Relaxed structures: BiVO4

Superlattices of BiVO4 and BiSbO4 were built with (001) interfaces. Each has n planes of V and then n of Sb, and n was varied. Each stands free: its atoms and lattice relaxed, so the two kinds of layer share one in-plane lattice. The two pure crystals are given unstrained, in the same structure.

BiVO4 (I41/a), relaxed in HSE06 (VASP):
{"group": "I4_1/a", "origin": 2, "cell": {"a": 5.115, "c": 11.629}, "sites": [["Bi", "4a", 0, 0.25, 0.125], ["O", "16f", 0.1376, 0.0014, 0.7031], ["V", "4b", 0, 0.25, 0.625]]}

BiVO4 (I41/a), relaxed in TM (VASP):
{"group": "I4_1/a", "origin": 2, "cell": {"a": 5.13, "c": 11.625}, "sites": [["Bi", "4b", 0, 0.25, 0.625], ["O", "16f", 0.14, 0.5, 0.7952], ["V", "4a", 0, 0.25, 0.125]]}

Bi2VSbO8 (I-4), 1 + 1 superlattice, relaxed in HSE06 (VASP):
{"group": "I-4", "cell": {"a": 5.24, "c": 11.533}, "sites": [["Bi", "2a", 0, 0, 0], ["Bi", "2d", 0, 0.5, 0.75], ["O", "8g", 0.1561, 0.7286, 0.1695], ["O", "8g", 0.1574, 0.2674, 0.5831], ["Sb", "2b", 0, 0, 0.5], ["V", "2c", 0, 0.5, 0.25]]}

Bi2VSbO8 (I-4), 1 + 1 superlattice, relaxed in PBEsol (Quantum ESPRESSO):
{"group": "I-4", "cell": {"a": 5.239, "c": 11.47}, "sites": [["Bi", "2a", 0, 0, 0], ["Bi", "2d", 0, 0.5, 0.75], ["O", "8g", 0.1593, 0.728, 0.1681], ["O", "8g", 0.1614, 0.2668, 0.5849], ["Sb", "2b", 0, 0, 0.5], ["V", "2c", 0, 0.5, 0.25]]}

Bi2VSbO8 (I-4), 1 + 1 superlattice, relaxed in r2SCAN (VASP):
{"group": "I-4", "cell": {"a": 5.251, "c": 11.527}, "sites": [["Bi", "2a", 0, 0, 0], ["Bi", "2d", 0, 0.5, 0.75], ["O", "8g", 0.1577, 0.7297, 0.1686], ["O", "8g", 0.159, 0.2661, 0.5839], ["Sb", "2b", 0, 0, 0.5], ["V", "2c", 0, 0.5, 0.25]]}

Bi2VSbO8 (I-4), 1 + 1 superlattice, relaxed in TM (VASP):
{"group": "I-4", "cell": {"a": 5.256, "c": 11.503}, "sites": [["Bi", "2a", 0, 0, 0], ["Bi", "2d", 0, 0.5, 0.75], ["O", "8g", 0.1598, 0.7295, 0.1674], ["O", "8g", 0.1613, 0.2659, 0.5852], ["Sb", "2b", 0, 0, 0.5], ["V", "2c", 0, 0.5, 0.25]]}

Bi2VSbO8 (P2/c), 2 + 2 superlattice, unstable to distortion according to a learned potential, relaxed in PBEsol (Quantum ESPRESSO) (doubtful: two programs disagree under PBEsol):
{"group": "P2/c", "cell": {"a": 5.512, "b": 11.286, "c": 5.066, "beta": 95.1}, "sites": [["Bi", "2e", 0, 0.1346, 0.25], ["Bi", "2f", 0.5, 0.3567, 0.25], ["O", "4g", 0.1537, 0.2897, 0.9924], ["O", "4g", 0.2251, 0.4689, 0.5007], ["O", "4g", 0.269, 0.0434, 0.8785], ["O", "4g", 0.3549, 0.2058, 0.4966], ["Sb", "2e", 0, 0.4071, 0.75], ["V", "2f", 0.5, 0.1183, 0.75]]}

Bi2VSbO8 (P2/c), 2 + 2 superlattice, unstable to distortion according to a learned potential, relaxed in r2SCAN (VASP) (doubtful: two programs disagree under PBEsol):
{"group": "P2/c", "cell": {"a": 5.621, "b": 11.281, "c": 5.058, "beta": 96.32}, "sites": [["Bi", "2e", 0, 0.1424, 0.25], ["Bi", "2f", 0.5, 0.3558, 0.25], ["O", "4g", 0.1516, 0.2917, 0.9908], ["O", "4g", 0.2155, 0.4666, 0.4929], ["O", "4g", 0.2736, 0.0439, 0.8668], ["O", "4g", 0.3569, 0.2091, 0.4906], ["Sb", "2e", 0, 0.4115, 0.75], ["V", "2f", 0.5, 0.1194, 0.75]]}

Bi2VSbO8 (P2/c), 2 + 2 superlattice, unstable to distortion according to a learned potential, relaxed in TM (VASP):
{"group": "P2/c", "cell": {"a": 5.586, "b": 11.284, "c": 5.055, "beta": 95.93}, "sites": [["Bi", "2e", 0, 0.1372, 0.25], ["Bi", "2f", 0.5, 0.3572, 0.25], ["O", "4g", 0.1531, 0.2901, 0.9914], ["O", "4g", 0.2198, 0.4679, 0.4951], ["O", "4g", 0.2698, 0.0427, 0.8764], ["O", "4g", 0.355, 0.2078, 0.4937], ["Sb", "2e", 0, 0.4094, 0.75], ["V", "2f", 0.5, 0.1174, 0.75]]}

BiSbO4 (I41/a), unstable to distortion according to a learned potential, relaxed in HSE06 (VASP):
{"group": "I4_1/a", "origin": 2, "cell": {"a": 5.331, "c": 11.47}, "sites": [["Bi", "4b", 0, 0.25, 0.625], ["O", "16f", 0.1755, 0.4968, 0.2121], ["Sb", "4a", 0, 0.25, 0.125]]}

BiSbO4 (I41/a), unstable to distortion according to a learned potential, relaxed in PBEsol (Quantum ESPRESSO):
{"group": "I4_1/a", "origin": 2, "cell": {"a": 5.335, "c": 11.391}, "sites": [["Bi", "4b", 0, 0.25, 0.625], ["O", "16f", 0.1815, 0.0053, 0.2144], ["Sb", "4a", 0, 0.25, 0.125]]}

BiSbO4 (I41/a), unstable to distortion according to a learned potential, relaxed in TM (VASP):
{"group": "I4_1/a", "origin": 2, "cell": {"a": 5.345, "c": 11.412}, "sites": [["Bi", "4b", 0, 0.25, 0.625], ["O", "16f", 0.1811, 0.0057, 0.2146], ["Sb", "4a", 0, 0.25, 0.125]]}
